Relaxed structures: TiSb2

In TiSb2, one Ti atom in 8 was replaced by Mg, Zr or Mo. All runs used one cell of 24 atoms, in which the atoms and the lattice relaxed.

Mg substituting for Ti in TiSb2 (I4/mcm), 1 in 8, relaxed in r2SCAN (VASP):
{"group": "I422", "cell": {"a": 9.516, "c": 11.729}, "sites": [["Mg", "2b", 0, 0, 0.5], ["Sb", "16k", 0.0981, 0.2568, 0.6331], ["Sb", "16k", 0.0988, 0.2498, 0.1223], ["Ti", "2a", 0, 0, 0], ["Ti", "4c", 0, 0.5, 0], ["Ti", "4d", 0, 0.5, 0.25], ["Ti", "4e", 0, 0, 0.2472]]}

Mg substituting for Ti in TiSb2 (I4/mcm), 1 in 8, relaxed in PBEsol (VASP):
{"group": "I422", "cell": {"a": 9.438, "c": 11.519}, "sites": [["Mg", "2b", 0, 0, 0.5], ["Sb", "16k", 0.0967, 0.2566, 0.6323], ["Sb", "16k", 0.0973, 0.25, 0.1229], ["Ti", "2a", 0, 0, 0], ["Ti", "4c", 0, 0.5, 0], ["Ti", "4d", 0, 0.5, 0.25], ["Ti", "4e", 0, 0, 0.2479]]}

Zr substituting for Ti in TiSb2 (I4/mcm), 1 in 8, relaxed in r2SCAN (VASP):
{"group": "I422", "cell": {"a": 9.506, "c": 11.722}, "sites": [["Sb", "16k", 0.0984, 0.2503, 0.1245], ["Sb", "16k", 0.0992, 0.2532, 0.6285], ["Ti", "2a", 0, 0, 0], ["Ti", "4c", 0, 0.5, 0], ["Ti", "4d", 0, 0.5, 0.25], ["Ti", "4e", 0, 0, 0.2456], ["Zr", "2b", 0, 0, 0.5]]}

Zr substituting for Ti in TiSb2 (I4/mcm), 1 in 8, relaxed in PBEsol (VASP):
{"group": "I422", "cell": {"a": 9.422, "c": 11.525}, "sites": [["Sb", "16k", 0.0973, 0.2503, 0.1244], ["Sb", "16k", 0.0978, 0.2531, 0.6285], ["Ti", "2a", 0, 0, 0], ["Ti", "4c", 0, 0.5, 0], ["Ti", "4d", 0, 0.5, 0.25], ["Ti", "4e", 0, 0, 0.2461], ["Zr", "2b", 0, 0, 0.5]]}

Mo substituting for Ti in TiSb2 (I4/mcm), 1 in 8, relaxed in r2SCAN (VASP):
{"group": "I422", "cell": {"a": 9.451, "c": 11.605}, "sites": [["Mo", "2b", 0, 0, 0.5], ["Sb", "16k", 0.0975, 0.2485, 0.6234], ["Sb", "16k", 0.098, 0.2507, 0.1235], ["Ti", "2a", 0, 0, 0], ["Ti", "4c", 0, 0.5, 0], ["Ti", "4d", 0, 0.5, 0.25], ["Ti", "4e", 0, 0, 0.2498]]}

Mo substituting for Ti in TiSb2 (I4/mcm), 1 in 8, relaxed in PBEsol (VASP):
{"group": "I422", "cell": {"a": 9.366, "c": 11.427}, "sites": [["Mo", "2b", 0, 0, 0.5], ["Sb", "16k", 0.0964, 0.2489, 0.6238], ["Sb", "16k", 0.0968, 0.2506, 0.1237], ["Ti", "2a", 0, 0, 0], ["Ti", "4c", 0, 0.5, 0], ["Ti", "4d", 0, 0.5, 0.25], ["Ti", "4e", 0, 0, 0.2497]]}
